Computed properties of La2Co2Al (Immm)

La2Co2Al was modelled from Er2Ni2Al (Immm) by replacing Er by La, then replacing Ni by Co.

Our DFT code relaxed the cell in r2SCAN, with our DFT code's soft PAW datasets, plane waves to 500 eV, Gaussian smearing of 0.1 eV. A copy was also relaxed with the hybrid HSE06 (our DFT code), PBEsol (our DFT code) and the machine-learned potential MACE-MPA-0.

Computing times, on virtual CPUs of a shared AMD EPYC server
Method | k-points | One run
r2SCAN (our DFT code) | 11×11×11 | 1.8 min on 1 CPU
PBEsol (our DFT code) | 11×11×11 | 79 s on 1 CPU
r2SCAN+rVV10 (VASP) | 11×11×11 | not given
MS-B86bl (VASP) | 11×11×11 | not given
HSE06 (our DFT code) | 9×9×9 | 77 s on 8 CPUs
HISS (our DFT code) | 9×9×9 | 51 s on 8 CPUs
MACE-MPA-0 | n/a | under 1 s on 1 CPU
PBEsol+DMFT (w2dynamics) | 10×10×10 | not given
One run is the wall time to compute the 5-atom cell from scratch, at fixed geometry with those k-points, plus any analysis of its bands, orbitals and charges, which differs between methods. DMFT's k-points and times are for primitive cells, which can have fewer atoms, and one run covers its bands and all the iterations of its loop.

The properties listed below are for a state with no moment on Co. HSE06 tends to make a metal's bands too wide and its moments too large, so a GGA is often nearer to measurement. The density of states is a broadened average over interpolated bands, and can be 20% or more from the value at the Fermi level itself.

The crystal is orthorhombic (Immm). Its primitive cell in JSON:
{"lattice_angstrom": [[-2.1088, 2.8897, 4.2262], [2.1088, -2.8897, 4.2262], [2.1088, 2.8897, -4.2262]], "species": ["Al", "Co", "Co", "La", "La"], "fractional": [[0.0, 0.5, 0.5], [0.2248, 0.0, 0.2248], [0.7752, 0.0, 0.7752], [0.3061, 0.3061, 0.0], [0.6939, 0.6939, 0.0]]}

At 0 K, r2SCAN finds no imaginary vibration at the zone centre, though MACE-MPA-0 finds almost no stiffness against one strain.

Property | r2SCAN | HSE06 | PBEsol | MACE-MPA-0
Formation energy (eV/atom) | −0.111 | 0.014 | −0.228 | −0.266
Volume per atom (Å³) | 20.60 | 20.53 | 19.62 | 20.59
Bulk modulus (GPa) | n/a | 72 | 78 | n/a
Density of states at E_F (states/eV per atom) | 0.75 | 0.58 | 0.87 | n/a
Shear modulus (GPa) | n/a | 20 | 12 | n/a
Debye temperature from elasticity (K) | n/a | 208 | 160 | n/a

It has no band gap in r2SCAN, and the states at the Fermi level are mainly Co d and La d. It has none in HSE06 or HISS either. Dynamical mean-field theory (PBEsol+DMFT in w2dynamics; U = 7.3 eV and J = 0.88 eV on Co d; no 4f states) describes the paramagnet at 600 K. Such results depend on U and J. The paramagnet is a Fermi liquid. It has a mass enhancement of 1.3 and no large unscreened d moment.